Sn5Si3C4 (Pm)

Sn5Si3C4 was built from Ge5Si3C4 (Pm; itself made from Ge by substitution) by replacing Ge by Sn.

How was it computed?
Structure relaxed by PBE in the program GPAW. Relaxed separately: the machine-learned potential PET-OMat-S.

Computing times, on virtual CPUs of a shared server
Method | k-points | One run
PBE (GPAW) | 5×9×4 | 2.7 min on 8 CPUs
revTPSS (VASP) | 5×9×4 | not given
PET-OMat-S | n/a | under 1 s on 1 CPU
One run is the wall time to compute the 12-atom cell from scratch, at fixed geometry with those k-points, plus any analysis of its bands, orbitals and charges, which differs between methods.

The density of states is a broadened average over interpolated bands, and can be 20% or more from the value at the Fermi level itself. The formation energy's elemental references include diamond-cubic C.

Where are the atoms?
The crystal is monoclinic (Pm). Its primitive cell in POSCAR format:
Sn5Si3C4
1.0
-6.593 0 0.0739
0 3.7331 0
0.1046 0 -9.1793
C Si Sn
4 3 5
Direct
0.9856 0 0.0489
0.9963 0 0.2155
0.8548 0.5 0.5602
0.5027 0.5 0.2574
0.7398 0 0.9384
0.3113 0 0.5944
0.1162 0.5 0.6514
0.8377 0.5 0.3152
0.708 0 0.651
0.5116 0.5 0.0177
0.3258 0 0.3124
0.1103 0.5 0.9375

What does the calculation predict?
Method | Formation energy (eV/atom) | Volume per atom (Å³) | Bulk modulus (GPa) | Density of states within 0.4 eV of E_F (states/eV per atom)
PBE | 0.603 | 18.82 | n/a | 0.12
PET-OMat-S | 0.588 | 18.82 | 86 | n/a

It has no band gap in PBE.

What is known of its stability?
At 0 K, PET-OMat-S finds no imaginary vibration in a supercell of 48 atoms. In PBE it is unstable against its elements.